Relaxed structures: AuAgTe4

One point defect at a time was put into AuAgTe4: Ag vacancy; Te vacancy (4-fold site); Ag-on-Au antisite. The perfect cell has 24 atoms. Its lattice was held, and the atoms relaxed.

A neutral Ag vacancy in AuAgTe4 (P2/c), 24-atom cell, relaxed in PBEsol (GPAW):
{"group": "C2", "cell": {"a": 17.835, "b": 8.712, "c": 8.842, "beta": 110.75}, "sites": [["Ag", "2a", 0, 0.6267, 0], ["Ag", "4c", 0.2496, 0.1209, 0.5002], ["Au", "4c", 0.1251, 0.3767, 0.7517], ["Au", "4c", 0.1253, 0.8732, 0.7471], ["Te", "4c", 0.0225, 0.3605, 0.2381], ["Te", "4c", 0.0228, 0.8613, 0.2446], ["Te", "4c", 0.0987, 0.6579, 0.5065], ["Te", "4c", 0.0998, 0.1653, 0.5109], ["Te", "4c", 0.1409, 0.0854, 0.9858], ["Te", "4c", 0.151, 0.5915, 0.9893], ["Te", "4c", 0.225, 0.8926, 0.2501], ["Te", "4c", 0.2253, 0.386, 0.2566]]}
